Computed properties of In3Ga2B2P7 (R3m)

This crystal was built from In3Ga2Al2Sb7 (R3m; itself made from InSb by substitution) by replacing Sb by P, then replacing Al by B.

The geometry is from r2SCAN (our DFT code, 500 eV cutoff) under symmetry constraints. Values from the hybrid HSE06 (our DFT code) and PBEsol (our DFT code) follow a separate relaxation.

Computing times, on virtual CPUs of a shared AMD EPYC server
Method | k-points | One run
r2SCAN (our DFT code) | 7×7×7 | 2.4 min on 1 CPU
PBEsol (our DFT code) | 7×7×7 | 87 s on 1 CPU
MS1 (VASP) | 7×7×7 | not given
HSE06 (our DFT code) | 4×4×4 | 1.9 min on 2 CPUs
One run is the wall time to compute the 14-atom cell from scratch, at fixed geometry with those k-points, plus any analysis of its bands, orbitals and charges, which differs between methods. Semilocal runs correct the energies, forces and stresses of HSE06 (our DFT code) for a coarse k-mesh, and a single run's time leaves them out.

The formation energy's elemental references include orthorhombic P. The HSE06 k-mesh is coarse, which can put its gap about 0.1 eV off.

data_In3Ga2B2P7
_symmetry_space_group_name_H-M 'R3m'
_symmetry_Int_Tables_number 160
_cell_length_a 3.818
_cell_length_b 3.818
_cell_length_c 66.781
_cell_angle_alpha 90
_cell_angle_beta 90
_cell_angle_gamma 120
loop_
_atom_site_label
_atom_site_fract_x
_atom_site_fract_y
_atom_site_fract_z
B1 0 0 0.8599
B2 0 0 0.2857
Ga1 0 0 0.7144
Ga2 0 0 0.4283
In1 0 0 0.9977
In2 0 0 0.1461
In3 0 0 0.572
P1 0 0 0.0355
P2 0 0 0.7495
P3 0 0 0.4631
P4 0 0 0.1841
P5 0 0 0.889
P6 0 0 0.6099
P7 0 0 0.3148

At 0 K, r2SCAN finds no imaginary vibration at the zone centre.

Method | Band gap (eV) | Formation energy (eV/atom) | Volume per atom (Å³) | Bulk modulus (GPa)
r2SCAN | 0.04 | −0.117 | 20.07 | n/a
HSE06 | 0.54 | −0.088 | 20.00 | n/a
PBEsol | 0.00 | −0.016 | 19.75 | 83

The r2SCAN gap is so narrow that the bands may be crossed or inverted.